Ti6CN2 (P-31m)

This crystal was built from Zr6CN2 (P-31m) by replacing Zr by Ti.

PBEsol: plane-wave DFT (our DFT code), gave the structure
HSE06: hybrid DFT (our DFT code), relaxed for itself
MACE-MPA-0: machine-learned potential, relaxed for itself
r2SCAN: meta-GGA DFT (Quantum ESPRESSO), at the PBEsol geometry

Computing times, on virtual CPUs of a shared AMD EPYC server
Method | k-points | One run
PBEsol (our DFT code) | 7×7×7 | 53 s on 1 CPU
r2SCAN (Quantum ESPRESSO) | 7×7×7 | not given
HLE17 (VASP) | 7×7×7 | not given
HSE06 (our DFT code) | 7×7×7 | 81 s on 8 CPUs
HISS (our DFT code) | 7×7×7 | 88 s on 8 CPUs
HSE06 (VASP) | 4×4×4 | not given
MACE-MPA-0 | n/a | under 1 s on 1 CPU
PBEsol+DMFT (w2dynamics) | 8×10×10 | not given
One run is the wall time to compute the 9-atom cell from scratch, at fixed geometry with those k-points, plus any analysis of its bands, orbitals and charges, which differs between methods. DMFT's k-points and times are for primitive cells, which can have fewer atoms, and one run covers its bands and all the iterations of its loop.

The formation energy's elemental references include diamond-cubic C. HSE06 tends to make a metal's bands too wide and its moments too large, so a GGA is often nearer to measurement. The density of states is a broadened average over interpolated bands, and can be 20% or more from the value at the Fermi level itself. The spins were started parallel, and another order may lie lower.

The crystal is trigonal, P-31m (No. 162), with a = 5.173 Å, c = 4.787 Å. Its sites are C 1a (0, 0, 0); N 2c (1/3, 2/3, 0); Ti 6k (0, 0.3362, 0.243).

Property | Method and value
Formation energy (eV/atom) | PBEsol gives −1.172, MACE-MPA-0 gives −1.121
Spin moment per atom (μB) | PBEsol gives 0.07, HSE06 gives 0.21, r2SCAN gives 0.20
Volume per atom (Å³) | PBEsol gives 12.33, MACE-MPA-0 gives 12.67
Bulk modulus (GPa) | MACE-MPA-0 gives 167
Density of states within 0.4 eV of E_F (states/eV per atom) | PBEsol gives 0.84, HSE06 gives 0.47, r2SCAN gives 0.66

It has no band gap in PBEsol, and the states at the Fermi level are mainly Ti d. It has none in HSE06 or HISS either. With 9×9×9 k-points in place of 7×7×7, PBEsol gives a spin moment per atom of 0.01 μB. Dynamical mean-field theory (PBEsol+DMFT in w2dynamics; U = 4.6 eV and J = 0.57 eV on Ti d; a static U of 6 eV on N p) describes the paramagnet at 600 K. Such results depend on U and J, and some true Mott insulators stay metals. The paramagnet is a Fermi liquid. It has a mass enhancement of 1.2 and no large unscreened d moment.

At 0 K, PBEsol finds no imaginary vibration at the zone centre.